Relaxed structures: InGaS3

In InGaS3, every S atom was replaced by O, Se or Te. Each began in the structure of InGaS3, and the atoms and the lattice relaxed within its symmetry.

InGaS3 (C2/m), unstable to distortion according to a learned potential, relaxed in PBEsol (VASP):
{"group": "C2/m", "cell": {"a": 15.519, "b": 3.795, "c": 7.326, "beta": 103.18}, "sites": [["Ga", "4i", 0.171, 0.5, 0.3144], ["In", "4i", 0.0884, 0, 0.8105], ["S", "4i", 0.0112, 0.5, 0.2616], ["S", "4i", 0.1713, 0, 0.5517], ["S", "4i", 0.1907, 0, 0.1207]]}

InGaTe3 (C2/m), unstable to distortion according to a learned potential, relaxed in PBEsol (VASP):
{"group": "C2/m", "cell": {"a": 18.062, "b": 4.301, "c": 8.11, "beta": 104.04}, "sites": [["Ga", "4i", 0.1847, 0.5, 0.3148], ["In", "4i", 0.0882, 0, 0.8156], ["Te", "4i", 0.0116, 0.5, 0.2571], ["Te", "4i", 0.16, 0, 0.533], ["Te", "4i", 0.2069, 0, 0.1132]]}

InGaSe3 (C2/m), held on the lattice of InGaS3, relaxed in PBEsol (VASP):
{"group": "C2/m", "cell": {"a": 15.518, "b": 3.795, "c": 7.326, "beta": 103.19}, "sites": [["Ga", "4i", 0.179, 0.5, 0.3213], ["In", "4i", 0.0889, 0, 0.8437], ["Se", "4i", 0.0137, 0.5, 0.2689], ["Se", "4i", 0.1579, 0, 0.5445], ["Se", "4i", 0.212, 0, 0.1302]]}
